Pb4SnSe3TeS (Pm)

This crystal was derived from Pb4SnSe3Te2 (R3m; itself made from Pb4SnSe5 by substitution) by replacing 50% of the Te by S in an ordered pattern.

VASP relaxed the cell in PBEsol, with PBE PAW potentials (S, Se, Sn_d, Te, Pb_d), a 450 eV cutoff, Gaussian smearing of 0.02 eV. That geometry also served for the hybrid HSE06 (VASP). A copy was also relaxed with the machine-learned potential PET-OMAD-S.

Computing times, on virtual CPUs of a shared Intel Xeon server
Method | k-points | One run
PBEsol (VASP) | 5×3×1 | not given
r2SCAN (GPAW) | 5×3×1 | 43 min on 8 CPUs
MN15 (VASP) | 3×2×1 | not given
HSE06 (VASP) | 3×2×1 | not given
PET-OMAD-S | n/a | under 1 s on 1 CPU
One run is the wall time to compute the 20-atom cell from scratch, at fixed geometry with those k-points, plus any analysis of its bands, orbitals and charges, which differs between methods.

Spin-orbit coupling is left out of the properties listed below, though the crystal holds Pb and Te. The formation energy's elemental references include the S8 molecule.

The crystal is monoclinic (Pm). Its primitive cell in fractional coordinates:
a, b, c = 4.322, 7.46, 17.91 Å; α, β, γ = 98.25°, 90°, 90°
Se 0 0.6992 0.093
Se 0.5 0.1983 0.093
Se 0 0.0977 0.288
Se 0.5 0.6044 0.2979
Se 0 0.3045 0.9102
Se 0.5 0.7961 0.8992
Sn 0 0.0022 0.0037
Sn 0.5 0.5001 0.0044
S 0.5 0.0064 0.497
S 0.5 0.3975 0.6951
Te 0 0.5006 0.4912
Te 0 0.9046 0.706
Pb 0.5 0.1113 0.8141
Pb 0 0.5856 0.8051
Pb 0 0.2042 0.6018
Pb 0.5 0.6829 0.6059
Pb 0 0.8281 0.4031
Pb 0.5 0.2734 0.3938
Pb 0.5 0.892 0.1964
Pb 0 0.4108 0.2013

Method | Band gap (eV) | Formation energy (eV/atom) | Volume per atom (Å³) | Bulk modulus (GPa)
PBEsol | 0.09 | −0.464 | 28.57 | n/a
HSE06 | 0.34 | n/a | n/a | n/a
PET-OMAD-S | n/a | −0.463 | 28.64 | 37

The PBEsol gap is so narrow that the bands may be crossed or inverted.

At 0 K, PET-OMAD-S finds no imaginary vibration in a supercell of 40 atoms. Its PBEsol energy of mixing from Pb4SnSe3Te2 and Pb4SnSe3S2 in the R3m structure is +20 meV/atom.